Relaxed structures: CaSn2S3

Hydrostatic pressure was applied to CaSn2S3. The atoms and the lattice relaxed at each pressure.

CaSn2S3 (P-3m1), relaxed in PBEsol+D3(BJ) (Quantum ESPRESSO):
{"group": "P-3m1", "cell": {"a": 3.997, "c": 9.896}, "sites": [["Ca", "1a", 0, 0, 0], ["S", "1b", 0, 0, 0.5], ["S", "2d", "1/3", "2/3", 0.8409], ["Sn", "2d", "1/3", "2/3", 0.332]]}

CaSn2S3 (P-3m1), at 1.5 GPa, relaxed in HSE06 (VASP):
{"group": "P-3m1", "cell": {"a": 4.06, "c": 10.027}, "sites": [["Ca", "1a", 0, 0, 0], ["S", "1b", 0, 0, 0.5], ["S", "2d", "1/3", "2/3", 0.84], ["Sn", "2d", "1/3", "2/3", 0.3322]]}

CaSn2S3 (P-3m1), at 1.5 GPa, relaxed in PBEsol (GPAW):
{"group": "P-3m1", "cell": {"a": 4.014, "c": 9.928}, "sites": [["Ca", "1a", 0, 0, 0], ["S", "1b", 0, 0, 0.5], ["S", "2d", "1/3", "2/3", 0.8402], ["Sn", "2d", "1/3", "2/3", 0.3324]]}

CaSn2S3 (P-3m1), at 1.5 GPa, relaxed in r2SCAN (VASP):
{"group": "P-3m1", "cell": {"a": 4.061, "c": 10.035}, "sites": [["Ca", "1a", 0, 0, 0], ["S", "1b", 0, 0, 0.5], ["S", "2d", "1/3", "2/3", 0.8405], ["Sn", "2d", "1/3", "2/3", 0.3323]]}

CaSn2S3 (P-3m1), at 1.5 GPa, relaxed in PBEsol+D3(BJ) (Quantum ESPRESSO):
{"group": "P-3m1", "cell": {"a": 3.966, "c": 9.833}, "sites": [["Ca", "1a", 0, 0, 0], ["S", "1b", 0, 0, 0.5], ["S", "2d", "1/3", "2/3", 0.841], ["Sn", "2d", "1/3", "2/3", 0.3319]]}

CaSn2S3 (P-3m1), at 3 GPa, relaxed in HSE06 (VASP):
{"group": "P-3m1", "cell": {"a": 4.029, "c": 9.961}, "sites": [["Ca", "1a", 0, 0, 0], ["S", "1b", 0, 0, 0.5], ["S", "2d", "1/3", "2/3", 0.8401], ["Sn", "2d", "1/3", "2/3", 0.3322]]}

CaSn2S3 (P-3m1), at 3 GPa, relaxed in PBEsol (GPAW):
{"group": "P-3m1", "cell": {"a": 3.984, "c": 9.866}, "sites": [["Ca", "1a", 0, 0, 0], ["S", "1b", 0, 0, 0.5], ["S", "2d", "1/3", "2/3", 0.8403], ["Sn", "2d", "1/3", "2/3", 0.3323]]}

CaSn2S3 (P-3m1), at 3 GPa, relaxed in r2SCAN (VASP):
{"group": "P-3m1", "cell": {"a": 4.031, "c": 9.969}, "sites": [["Ca", "1a", 0, 0, 0], ["S", "1b", 0, 0, 0.5], ["S", "2d", "1/3", "2/3", 0.8405], ["Sn", "2d", "1/3", "2/3", 0.3322]]}

CaSn2S3 (P-3m1), at 3 GPa, relaxed in PBEsol+D3(BJ) (Quantum ESPRESSO):
{"group": "P-3m1", "cell": {"a": 3.937, "c": 9.779}, "sites": [["Ca", "1a", 0, 0, 0], ["S", "1b", 0, 0, 0.5], ["S", "2d", "1/3", "2/3", 0.8412], ["Sn", "2d", "1/3", "2/3", 0.3319]]}

CaSn2S3 (P-3m1), at 4.5 GPa, relaxed in HSE06 (VASP):
{"group": "P-3m1", "cell": {"a": 4.0, "c": 9.9}, "sites": [["Ca", "1a", 0, 0, 0], ["S", "1b", 0, 0, 0.5], ["S", "2d", "1/3", "2/3", 0.8402], ["Sn", "2d", "1/3", "2/3", 0.3321]]}

CaSn2S3 (P-3m1), at 4.5 GPa, relaxed in PBEsol (GPAW):
{"group": "P-3m1", "cell": {"a": 3.956, "c": 9.811}, "sites": [["Ca", "1a", 0, 0, 0], ["S", "1b", 0, 0, 0.5], ["S", "2d", "1/3", "2/3", 0.8404], ["Sn", "2d", "1/3", "2/3", 0.3322]]}

CaSn2S3 (P-3m1), at 4.5 GPa, relaxed in r2SCAN (VASP):
{"group": "P-3m1", "cell": {"a": 4.002, "c": 9.91}, "sites": [["Ca", "1a", 0, 0, 0], ["S", "1b", 0, 0, 0.5], ["S", "2d", "1/3", "2/3", 0.8406], ["Sn", "2d", "1/3", "2/3", 0.3322]]}

CaSn2S3 (P-3m1), at 4.5 GPa, relaxed in PBEsol+D3(BJ) (Quantum ESPRESSO):
{"group": "P-3m1", "cell": {"a": 3.911, "c": 9.73}, "sites": [["Ca", "1a", 0, 0, 0], ["S", "1b", 0, 0, 0.5], ["S", "2d", "1/3", "2/3", 0.8413], ["Sn", "2d", "1/3", "2/3", 0.3318]]}
